Relaxed structures: Bi2Si3O9

In Bi2Si3O9, one Bi atom in 4 was replaced by Sr, Y or Rh. All runs used one cell of 28 atoms, in which the atoms and the lattice relaxed.

Sr substituting for Bi in Bi2Si3O9 (P63/m), 1 in 4, spin-polarized, relaxed in HSE06:
{"group": "P3", "cell": {"a": 6.782, "c": 9.857}, "sites": [["Bi", "1b", "1/3", "2/3", 0.4956], ["Bi", "1c", "2/3", "1/3", 0.5134], ["Bi", "1c", "2/3", "1/3", 0.9798], ["O", "3d", 0.0187, 0.6249, 0.8881], ["O", "3d", 0.0559, 0.8078, 0.2432], ["O", "3d", 0.0577, 0.6433, 0.6151], ["O", "3d", 0.2357, 0.027, 0.7473], ["O", "3d", 0.4111, 0.0755, 0.3858], ["O", "3d", 0.4224, 0.0753, 0.1131], ["Si", "3d", 0.0312, 0.7627, 0.7514], ["Si", "3d", 0.2809, 0.0646, 0.247], ["Sr", "1b", "1/3", "2/3", 0.0381]]}

Sr substituting for Bi in Bi2Si3O9 (P63/m), 1 in 4, spin-polarized, relaxed in PBEsol:
{"group": "P3", "cell": {"a": 6.749, "c": 9.847}, "sites": [["Bi", "1b", "1/3", "2/3", 0.4854], ["Bi", "1c", "2/3", "1/3", 0.5212], ["Bi", "1c", "2/3", "1/3", 0.9777], ["O", "3d", 0.0267, 0.6278, 0.8872], ["O", "3d", 0.0549, 0.8037, 0.247], ["O", "3d", 0.0551, 0.6406, 0.611], ["O", "3d", 0.2409, 0.0307, 0.7445], ["O", "3d", 0.4129, 0.0691, 0.3892], ["O", "3d", 0.4225, 0.0706, 0.1142], ["Si", "3d", 0.0355, 0.7633, 0.7493], ["Si", "3d", 0.2827, 0.0634, 0.2495], ["Sr", "1b", "1/3", "2/3", 0.0398]]}

Sr substituting for Bi in Bi2Si3O9 (P63/m), 1 in 4, spin-polarized, relaxed in r2SCAN:
{"group": "P3", "cell": {"a": 6.772, "c": 9.754}, "sites": [["Bi", "1b", "1/3", "2/3", 0.4854], ["Bi", "1c", "2/3", "1/3", 0.5222], ["Bi", "1c", "2/3", "1/3", 0.9759], ["O", "3d", 0.0293, 0.6314, 0.8879], ["O", "3d", 0.0581, 0.8081, 0.2453], ["O", "3d", 0.0613, 0.6457, 0.6112], ["O", "3d", 0.2395, 0.0331, 0.7448], ["O", "3d", 0.412, 0.0767, 0.3893], ["O", "3d", 0.4234, 0.0769, 0.1136], ["Si", "3d", 0.0385, 0.7665, 0.7494], ["Si", "3d", 0.2825, 0.0673, 0.2489], ["Sr", "1b", "1/3", "2/3", 0.0449]]}

Sr substituting for Bi in Bi2Si3O9 (P63/m), 1 in 4, spin-polarized, relaxed in r2SCAN+D3(BJ):
{"group": "P3", "cell": {"a": 6.745, "c": 9.678}, "sites": [["Bi", "1b", "1/3", "2/3", 0.4809], ["Bi", "1c", "2/3", "1/3", 0.5262], ["Bi", "1c", "2/3", "1/3", 0.9737], ["O", "3d", 0.0315, 0.6316, 0.8882], ["O", "3d", 0.0593, 0.8078, 0.2459], ["O", "3d", 0.0628, 0.6467, 0.6095], ["O", "3d", 0.2412, 0.035, 0.7445], ["O", "3d", 0.4127, 0.0773, 0.3909], ["O", "3d", 0.4239, 0.0778, 0.1131], ["Si", "3d", 0.0408, 0.7673, 0.7489], ["Si", "3d", 0.2836, 0.0687, 0.2495], ["Sr", "1b", "1/3", "2/3", 0.0477]]}

Y substituting for Bi in Bi2Si3O9 (P63/m), 1 in 4, relaxed in HSE06:
{"group": "P3", "cell": {"a": 6.759, "c": 9.753}, "sites": [["Bi", "1b", "1/3", "2/3", 0.487], ["Bi", "1c", "2/3", "1/3", 0.5184], ["Bi", "1c", "2/3", "1/3", 0.9801], ["O", "3d", 0.0485, 0.8027, 0.2427], ["O", "3d", 0.0692, 0.6581, 0.8915], ["O", "3d", 0.0706, 0.653, 0.6141], ["O", "3d", 0.2463, 0.0495, 0.7487], ["O", "3d", 0.4111, 0.0734, 0.3882], ["O", "3d", 0.4202, 0.0563, 0.113], ["Si", "3d", 0.0567, 0.778, 0.7525], ["Si", "3d", 0.2793, 0.0561, 0.2474], ["Y", "1b", "1/3", "2/3", 0.0202]]}

Y substituting for Bi in Bi2Si3O9 (P63/m), 1 in 4, relaxed in PBEsol:
{"group": "P3", "cell": {"a": 6.708, "c": 9.751}, "sites": [["Bi", "1b", "1/3", "2/3", 0.4791], ["Bi", "1c", "2/3", "1/3", 0.5254], ["Bi", "1c", "2/3", "1/3", 0.9755], ["O", "3d", 0.0476, 0.798, 0.2438], ["O", "3d", 0.0659, 0.648, 0.6119], ["O", "3d", 0.0667, 0.6519, 0.8917], ["O", "3d", 0.2504, 0.0494, 0.7491], ["O", "3d", 0.4122, 0.0673, 0.3901], ["O", "3d", 0.4204, 0.0511, 0.1122], ["Si", "3d", 0.0566, 0.7751, 0.7519], ["Si", "3d", 0.2815, 0.0549, 0.2481], ["Y", "1b", "1/3", "2/3", 0.0242]]}

Y substituting for Bi in Bi2Si3O9 (P63/m), 1 in 4, relaxed in r2SCAN:
{"group": "P3", "cell": {"a": 6.74, "c": 9.662}, "sites": [["Bi", "1b", "1/3", "2/3", 0.4794], ["Bi", "1c", "2/3", "1/3", 0.526], ["Bi", "1c", "2/3", "1/3", 0.9748], ["O", "3d", 0.0505, 0.8025, 0.243], ["O", "3d", 0.0703, 0.6582, 0.8922], ["O", "3d", 0.0714, 0.6528, 0.6118], ["O", "3d", 0.2483, 0.0513, 0.7478], ["O", "3d", 0.411, 0.0738, 0.3908], ["O", "3d", 0.4218, 0.0574, 0.1126], ["Si", "3d", 0.059, 0.7786, 0.7516], ["Si", "3d", 0.2811, 0.0586, 0.2481], ["Y", "1b", "1/3", "2/3", 0.026]]}

Y substituting for Bi in Bi2Si3O9 (P63/m), 1 in 4, relaxed in r2SCAN+D3(BJ):
{"group": "P3", "cell": {"a": 6.713, "c": 9.588}, "sites": [["Bi", "1b", "1/3", "2/3", 0.4757], ["Bi", "1c", "2/3", "1/3", 0.5297], ["Bi", "1c", "2/3", "1/3", 0.9718], ["O", "3d", 0.052, 0.8024, 0.2429], ["O", "3d", 0.0711, 0.6585, 0.8929], ["O", "3d", 0.0723, 0.6531, 0.6104], ["O", "3d", 0.2498, 0.0525, 0.7474], ["O", "3d", 0.411, 0.0747, 0.3924], ["O", "3d", 0.4233, 0.0586, 0.1122], ["Si", "3d", 0.0605, 0.779, 0.7513], ["Si", "3d", 0.2823, 0.0603, 0.2484], ["Y", "1b", "1/3", "2/3", 0.0292]]}

Rh substituting for Bi in Bi2Si3O9 (P63/m), 1 in 4, relaxed in HSE06:
{"group": "P3", "cell": {"a": 6.683, "c": 9.658}, "sites": [["Bi", "1b", "1/3", "2/3", 0.4761], ["Bi", "1c", "2/3", "1/3", 0.5172], ["Bi", "1c", "2/3", "1/3", 0.9832], ["O", "3d", 0.0376, 0.7944, 0.2456], ["O", "3d", 0.0794, 0.6621, 0.6144], ["O", "3d", 0.0863, 0.6664, 0.8971], ["O", "3d", 0.254, 0.0629, 0.7574], ["O", "3d", 0.4128, 0.0398, 0.1068], ["O", "3d", 0.4151, 0.0648, 0.3862], ["Rh", "1b", "1/3", "2/3", 0.0011], ["Si", "3d", 0.072, 0.7863, 0.7551], ["Si", "3d", 0.2758, 0.0429, 0.2449]]}

Rh substituting for Bi in Bi2Si3O9 (P63/m), 1 in 4, relaxed in PBEsol:
{"group": "P3", "cell": {"a": 6.617, "c": 9.668}, "sites": [["Bi", "1b", "1/3", "2/3", 0.4701], ["Bi", "1c", "2/3", "1/3", 0.5226], ["Bi", "1c", "2/3", "1/3", 0.9783], ["O", "3d", 0.031, 0.7859, 0.2451], ["O", "3d", 0.0726, 0.6517, 0.615], ["O", "3d", 0.0808, 0.6651, 0.9012], ["O", "3d", 0.2593, 0.0624, 0.7564], ["O", "3d", 0.4081, 0.0236, 0.1039], ["O", "3d", 0.4152, 0.0569, 0.3864], ["Rh", "1b", "1/3", "2/3", 0.0068], ["Si", "3d", 0.0709, 0.7824, 0.7556], ["Si", "3d", 0.2754, 0.0351, 0.2438]]}

Rh substituting for Bi in Bi2Si3O9 (P63/m), 1 in 4, relaxed in r2SCAN:
{"group": "P3", "cell": {"a": 6.666, "c": 9.581}, "sites": [["Bi", "1b", "1/3", "2/3", 0.4691], ["Bi", "1c", "2/3", "1/3", 0.5239], ["Bi", "1c", "2/3", "1/3", 0.9788], ["O", "3d", 0.0376, 0.7931, 0.2461], ["O", "3d", 0.0792, 0.6597, 0.6131], ["O", "3d", 0.0844, 0.6679, 0.8991], ["O", "3d", 0.2557, 0.0636, 0.7556], ["O", "3d", 0.4124, 0.037, 0.1061], ["O", "3d", 0.4152, 0.0646, 0.3881], ["Rh", "1b", "1/3", "2/3", 0.0054], ["Si", "3d", 0.0729, 0.7861, 0.7542], ["Si", "3d", 0.2765, 0.0429, 0.2454]]}

Rh substituting for Bi in Bi2Si3O9 (P63/m), 1 in 4, relaxed in r2SCAN+D3(BJ):
{"group": "P3", "cell": {"a": 6.639, "c": 9.521}, "sites": [["Bi", "1b", "1/3", "2/3", 0.4659], ["Bi", "1c", "2/3", "1/3", 0.5272], ["Bi", "1c", "2/3", "1/3", 0.9766], ["O", "3d", 0.038, 0.7925, 0.2462], ["O", "3d", 0.0794, 0.6589, 0.6121], ["O", "3d", 0.0842, 0.6685, 0.8999], ["O", "3d", 0.257, 0.0642, 0.7549], ["O", "3d", 0.4129, 0.0363, 0.1057], ["O", "3d", 0.4154, 0.065, 0.3894], ["Rh", "1b", "1/3", "2/3", 0.0073], ["Si", "3d", 0.0735, 0.786, 0.7538], ["Si", "3d", 0.2772, 0.0435, 0.2456]]}
